Hg2SnSTeSe (Cmcm)

Hg2SnSTeSe was modelled from Pb2SnSSe2 (I4/mmm; itself made from PbSe by substitution) by replacing 50% of the Se by Te in an ordered pattern, then replacing Pb by Hg.

Structure relaxed by r2SCAN in the program VASP. Relaxed separately: PBEsol (VASP) and the machine-learned potential PET-OMat-S.

Computing times, on virtual CPUs of a shared Intel Xeon server
Method | k-points | One run
r2SCAN (VASP) | 5×5×5 | not given
r2SCAN (GPAW) | 5×5×5 | 23 min on 8 CPUs
PBEsol (VASP) | 5×5×5 | not given
r2SCAN+rVV10 (VASP) | 5×5×5 | not given
mTASK (VASP) | 5×5×5 | not given
HSE06 (VASP) | 3×3×3 | not given
HSEsol (VASP) | 3×3×3 | not given
PET-OMat-S | n/a | under 1 s on 1 CPU
One run is the wall time to compute the 12-atom cell from scratch, at fixed geometry with those k-points, plus any analysis of its bands, orbitals and charges, which differs between methods.

A machine-learned potential finds that this structure, once disturbed, distorts and gains at least 49 meV per atom. The formation energy's elemental references include the S8 molecule. The density of states is a broadened average over interpolated bands, and can be 20% or more from the value at the Fermi level itself.

{"space_group": "Cmcm (No. 63)", "abc_angstrom": [5.809, 18.295, 5.797], "angles": [90, 90, 90], "sites": [["S", "4c", 0, 0.2506, 0.25], ["Te", "4c", 0, 0.579, 0.25], ["Se", "4c", 0, 0.0935, 0.75], ["Sn", "4c", 0, 0.2448, 0.75], ["Hg", "4c", 0, 0.4068, 0.25], ["Hg", "4c", 0, 0.0888, 0.25]]}

Property | r2SCAN | PBEsol | PET-OMat-S
Formation energy (eV/atom) | −0.184 | −0.198 | −0.140
Volume per atom (Å³) | 25.67 | 24.57 | 26.38
Density of states within 0.4 eV of E_F (states/eV per atom) | 0.32 | 0.34 | n/a

It has no band gap in r2SCAN.

At 0 K, PET-OMat-S finds it unstable, with imaginary vibration at the zone centre (down to 87i cm⁻¹).